Relaxed structures: ScIr2In

In ScIr2In, every Sc atom was replaced by Mg, Zr or Hf. Each began in the structure of ScIr2In, and the atoms and the lattice relaxed within its symmetry.

ScIr2In (Fm-3m), relaxed in LDA (VASP):
{"group": "Fm-3m", "cell": {"a": 6.343}, "sites": [["In", "4b", 0, 0, 0.5], ["Ir", "8c", 0.25, 0.25, 0.25], ["Sc", "4a", 0, 0, 0]]}

ScIr2In (Fm-3m), relaxed in TM (VASP):
{"group": "Fm-3m", "cell": {"a": 6.399}, "sites": [["In", "4b", 0, 0, 0.5], ["Ir", "8c", 0.25, 0.25, 0.25], ["Sc", "4a", 0, 0, 0]]}

ScIr2In (Fm-3m), relaxed in r2SCAN+rVV10 (VASP):
{"group": "Fm-3m", "cell": {"a": 6.411}, "sites": [["In", "4b", 0, 0, 0.5], ["Ir", "8c", 0.25, 0.25, 0.25], ["Sc", "4a", 0, 0, 0]]}

MgIr2In (Fm-3m), relaxed in LDA (VASP):
{"group": "Fm-3m", "cell": {"a": 6.255}, "sites": [["In", "4b", 0, 0, 0.5], ["Ir", "8c", 0.25, 0.25, 0.25], ["Mg", "4a", 0, 0, 0]]}

MgIr2In (Fm-3m), relaxed in TM (VASP):
{"group": "Fm-3m", "cell": {"a": 6.295}, "sites": [["In", "4b", 0, 0, 0.5], ["Ir", "8c", 0.25, 0.25, 0.25], ["Mg", "4a", 0, 0, 0]]}

MgIr2In (Fm-3m), relaxed in r2SCAN+rVV10 (VASP):
{"group": "Fm-3m", "cell": {"a": 6.305}, "sites": [["In", "4b", 0, 0, 0.5], ["Ir", "8c", 0.25, 0.25, 0.25], ["Mg", "4a", 0, 0, 0]]}

ZrIr2In (Fm-3m), unstable to distortion according to a learned potential, relaxed in PBEsol (Quantum ESPRESSO):
{"group": "Fm-3m", "cell": {"a": 6.469}, "sites": [["In", "4b", 0, 0, 0.5], ["Ir", "8c", 0.25, 0.25, 0.25], ["Zr", "4a", 0, 0, 0]]}

ZrIr2In (Fm-3m), unstable to distortion according to a learned potential, relaxed in TM (VASP):
{"group": "Fm-3m", "cell": {"a": 6.489}, "sites": [["In", "4b", 0, 0, 0.5], ["Ir", "8c", 0.25, 0.25, 0.25], ["Zr", "4a", 0, 0, 0]]}

ZrIr2In (Fm-3m), unstable to distortion according to a learned potential, relaxed in r2SCAN+rVV10 (VASP):
{"group": "Fm-3m", "cell": {"a": 6.503}, "sites": [["In", "4b", 0, 0, 0.5], ["Ir", "8c", 0.25, 0.25, 0.25], ["Zr", "4a", 0, 0, 0]]}

ZrIr2In (Fm-3m), unstable to distortion according to a learned potential, relaxed in LDA (SIESTA):
{"group": "Fm-3m", "cell": {"a": 6.442}, "sites": [["In", "4b", 0, 0, 0.5], ["Ir", "8c", 0.25, 0.25, 0.25], ["Zr", "4a", 0, 0, 0]]}

HfIr2In (Fm-3m), unstable to distortion according to a learned potential, relaxed in PBEsol (Quantum ESPRESSO):
{"group": "Fm-3m", "cell": {"a": 6.442}, "sites": [["Hf", "4a", 0, 0, 0], ["In", "4b", 0, 0, 0.5], ["Ir", "8c", 0.25, 0.25, 0.25]]}

HfIr2In (Fm-3m), unstable to distortion according to a learned potential, relaxed in TM (VASP):
{"group": "Fm-3m", "cell": {"a": 6.451}, "sites": [["Hf", "4a", 0, 0, 0], ["In", "4b", 0, 0, 0.5], ["Ir", "8c", 0.25, 0.25, 0.25]]}

HfIr2In (Fm-3m), unstable to distortion according to a learned potential, relaxed in r2SCAN+rVV10 (VASP):
{"group": "Fm-3m", "cell": {"a": 6.465}, "sites": [["Hf", "4a", 0, 0, 0], ["In", "4b", 0, 0, 0.5], ["Ir", "8c", 0.25, 0.25, 0.25]]}

HfIr2In (Fm-3m), unstable to distortion according to a learned potential, relaxed in LDA (SIESTA):
{"group": "Fm-3m", "cell": {"a": 6.408}, "sites": [["Hf", "4a", 0, 0, 0], ["In", "4b", 0, 0, 0.5], ["Ir", "8c", 0.25, 0.25, 0.25]]}
